Hexagonal Ca2MnSi3 from first principles

The starting structure is that of Ca2PtGe3 (P6/mmm), with Pt replaced by Mn, and Ge replaced by Si.

Method
VASP relaxed the atoms and the lattice in PBE, with PBE PAW potentials (Si, Ca_pv, Mn_pv), a 520 eV cutoff, Gaussian smearing of 0.1 eV and 3×3×6 k-points along the computed cell's own vectors. The spins are collinear and spin–orbit coupling is left out, so no moment has an orbital part. An atom's moment is the part within a sphere round it, so the atoms' moments needn't add up to the cell's. In a test, such moments on V to Ni lay typically 0.2 to 0.4 μB from measured ordered moments. In a test, a search of spin orders like the one below ended with antiparallel spins for three in four known antiferromagnets, and with parallel ones for seven in eight ferromagnets.

Computing times, on virtual CPUs of a shared server
Method | k-points | Work | Runs | Total CPU time
PBE (VASP) | 3×3×6 | 1 cell of 12 atoms, relaxed | 8 | 3.6 h
A total includes any relaxation, mostly from another method's geometry, and further runs for band edges, spin states, other properties or references, whose cells and meshes can differ.

A machine-learned potential finds that the relaxed structure, once disturbed, distorts and gains about 734 meV per atom or more. The PBE formation energy is against the pure elements, each relaxed by the same method, and has no fitted corrections. In a test on known compounds, such values lay typically 0.05 eV per atom from measured enthalpies, and over 0.18 in one case of ten.

Results
Net spin moment of the 12-atom cell: PBE gives 7.83 μB
Formation energy: PBE gives 0.450 eV/atom
Volume: PBE gives 26.24 Å³ per atom

In PBE the state given has parallel spins, and no gap or one of under 0.1 eV. Its spins started with sizes of 4 μB on Mn. The crystal was first relaxed from a start with parallel spins, and two other patterns of signs were then tried at that geometry. The first state is the one given. The nearest other had antiparallel spins that cancel, and lay 2 meV per atom of Mn above it. So small a difference leaves the true order open. The relaxation kept the symmetry of the atoms and their starting spins. Any distortions of under 0.02 Å were then averaged out.

As the formation energy is positive, the crystal is unstable against its elements in this method.

Structure
The crystal is hexagonal (P6/mmm). Its 12-atom cell in JSON:
{"lattice_angstrom": [[9.3882, 0.0, 0.0], [-4.6941, 8.1304, 0.0], [0.0, 0.0, 4.1252]], "species": ["Si", "Si", "Si", "Si", "Si", "Si", "Ca", "Ca", "Ca", "Ca", "Mn", "Mn"], "fractional": [[0.1464, 0.2927, 0.0], [0.8536, 0.1464, 0.0], [0.7073, 0.8536, 0.0], [0.8536, 0.7073, 0.0], [0.1464, 0.8536, 0.0], [0.2927, 0.1464, 0.0], [0.0, 0.0, 0.5], [0.5, 0.5, 0.0], [0.0, 0.5, 0.0], [0.5, 0.0, 0.0], [0.3333, 0.6667, 0.0], [0.6667, 0.3333, 0.0]]}

Spin moments in μB, in the same order of atoms:
PBE: −0.01 −0.01 −0.01 −0.01 −0.01 −0.01 0.05 −0.02 −0.02 −0.02 3.78 3.78